NaSr2Ta3O10 (P4/mmm)

NaSr2Ta3O10 was built from RbCa2Nb3O10 (P4/mmm) by replacing Rb by Na, then replacing Nb by Ta, then replacing Ca by Sr.

Method
The DFT code relaxed the cell in PBE, with the DFT code's soft PAW datasets, plane waves to 420 eV, Gaussian smearing of 0.02 eV. That geometry also served for the hybrid B3LYP. A copy was also relaxed with the machine-learned potential SevenNet-l3i5+D3(BJ) and r2SCAN.

Computing times, on virtual CPUs of a shared Intel Xeon (Granite Rapids) server
Method | k-points | One run
PBE | 6×6×2 | 26 s on 1 CPU
r2SCAN | 6×6×2 | 40 s on 1 CPU
B3LYP | 4×4×1 | 52 s on 2 CPUs
SevenNet-l3i5+D3(BJ) | n/a | 1.1 s on 1 CPU
One run is the wall time to compute the 16-atom cell from scratch, at fixed geometry with those k-points, plus any analysis of its bands, orbitals and charges, which differs between methods.

A machine-learned potential finds that this structure, once disturbed, distorts and gains at least 49 meV per atom.

Properties
Property | PBE | B3LYP | SevenNet-l3i5+D3(BJ) | r2SCAN
Band gap (eV) | 2.19 | 3.89 | n/a | 2.61
Formation energy (eV/atom) | −2.853 | n/a | −2.898 | −3.112
Volume per atom (Å³) | 14.88 | n/a | 14.68 | 14.50
Harmonic-mean electron mass (m_e) | 0.424 | n/a | n/a | n/a
Highest TO phonon at Γ (cm⁻¹) | 908 | n/a | 906 | n/a

In PBE the gap is indirect; the valence edge is mainly O p; the conduction edge is mainly Ta d.

Stability
At 0 K, PBE finds it unstable against strain.

Structure
data_NaSr2Ta3O10
_symmetry_space_group_name_H-M 'P4/mmm'
_symmetry_Int_Tables_number 123
_cell_length_a 3.94
_cell_length_b 3.94
_cell_length_c 15.333
_cell_angle_alpha 90
_cell_angle_beta 90
_cell_angle_gamma 90
loop_
_atom_site_label
_atom_site_fract_x
_atom_site_fract_y
_atom_site_fract_z
O1 0 0 0.4061
O2 0 0.5 0.2623
O3 0 0.5 0
O4 0 0 0.1289
Sr1 0.5 0.5 0.1483
Na1 0.5 0.5 0.5
Ta1 0 0 0
Ta2 0 0 0.2896

Na has 8 O at 3.14 Å.